Crystal record: CoIO4 (Pnma)

The starting structure is that of CdO4I (Pnma), with Cd replaced by Co.

VASP relaxed the atoms and the lattice in PBE+U, with PBE PAW potentials (O, Co, I), a 520 eV cutoff, Gaussian smearing of 0.05 eV, U = 3.32 eV on Co d and 2×4×5 k-points along the computed cell's own vectors. r2SCAN was run once at that geometry, with no U, from the same starting spins. The spins are collinear and spin–orbit coupling is left out, so no moment has an orbital part. An atom's moment is the part within a sphere round it, so the atoms' moments needn't add up to the cell's. In a test, such moments on V to Ni lay typically 0.2 to 0.4 μB from measured ordered moments. In a test, a search of spin orders like the one below ended with antiparallel spins for three in four known antiferromagnets, and with parallel ones for seven in eight ferromagnets.

Computing times, on virtual CPUs of a shared Intel Xeon server
Method | k-points | Work | Runs | Total CPU time
PBE+U (VASP) | 2×4×5 | 1 cell of 24 atoms, relaxed | 24 | 18 h
r2SCAN (VASP) | 2×4×5 | 1 cell of 24 atoms, fixed geometry | 1 | 71 min
A total includes any relaxation, mostly from another method's geometry, and further runs for band edges, spin states, other properties or references, whose cells and meshes can differ.

The atoms moved far, or the cell changed much in shape, as it relaxed. So its bonds may not be those of the starting structure. The PBE+U formation energy is against the pure elements, each relaxed by the same method but with no U on Co. It includes the fitted corrections of Wang et al. (2021) that the Materials Project uses: −0.687 eV for each O and −1.638 eV for each Co. In a test on known compounds, such values lay typically 0.05 eV per atom from measured enthalpies, and over 0.18 in one case of ten. It doesn't show whether the crystal is stable against other compounds.

Net spin moment of the 24-atom cell: PBE+U gives 0.00 μB, r2SCAN gives 0.00 μB
Formation energy: PBE+U gives −0.941 eV/atom
Volume: PBE+U gives 14.21 Å³ per atom

In PBE+U the state given has antiparallel spins that cancel, and a gap at the computed k-points. Its spins started with sizes of 4 μB on Co. The crystal was first relaxed from a start with parallel spins, and two other patterns of signs were then tried at that geometry. The lower lay 110 meV per atom of Co below the first state, so it was relaxed in its turn and is the one given. The first had parallel spins, with a net moment of 16.00 μB for this cell. An order that wasn't tried may lie lower. The same was done from low starting moments on Co, which ended 15 meV per atom higher, with up to 1.9 μB on Co. The relaxation kept the symmetry of the atoms and their starting spins. Any distortions of under 0.02 Å were then averaged out.

The crystal is orthorhombic (Pnma). Its 24-atom cell in fractional coordinates:
a, b, c = 10.723, 5.942, 5.35 Å; α, β, γ = 90°, 90°, 90°
O 0.1567 0.9863 0.7507
O 0.6567 0.5137 0.7493
O 0.8433 0.4863 0.2493
O 0.3433 0.0137 0.2507
O 0.8433 0.0137 0.2493
O 0.3433 0.4863 0.2507
O 0.1567 0.5137 0.7507
O 0.6567 0.9863 0.7493
O 0.0544 0.75 0.3414
O 0.5544 0.75 0.1586
O 0.9456 0.25 0.6586
O 0.4456 0.25 0.8414
O 0.3794 0.75 0.8142
O 0.8794 0.75 0.6858
O 0.6206 0.25 0.1858
O 0.1206 0.25 0.3142
Co 0.5 0 0
Co 0 0.5 0.5
Co 0.5 0.5 0
Co 0 0 0.5
I 0.2161 0.75 0.9416
I 0.7161 0.75 0.5584
I 0.7839 0.25 0.0584
I 0.2839 0.25 0.4416

Spin moments in μB, in the same order of atoms:
PBE+U: −0.03 −0.03 0.03 0.03 −0.03 −0.03 0.03 0.03 0.00 0.00 0.00 0.00 0.00 0.00 0.00 0.00 2.92 2.92 −2.92 −2.92 0.00 0.00 0.00 0.00
r2SCAN: −0.03 −0.03 0.03 0.03 −0.03 −0.03 0.03 0.03 0.00 0.00 0.00 0.00 0.00 0.00 0.00 0.00 2.78 2.78 −2.78 −2.78 0.00 0.00 0.00 0.00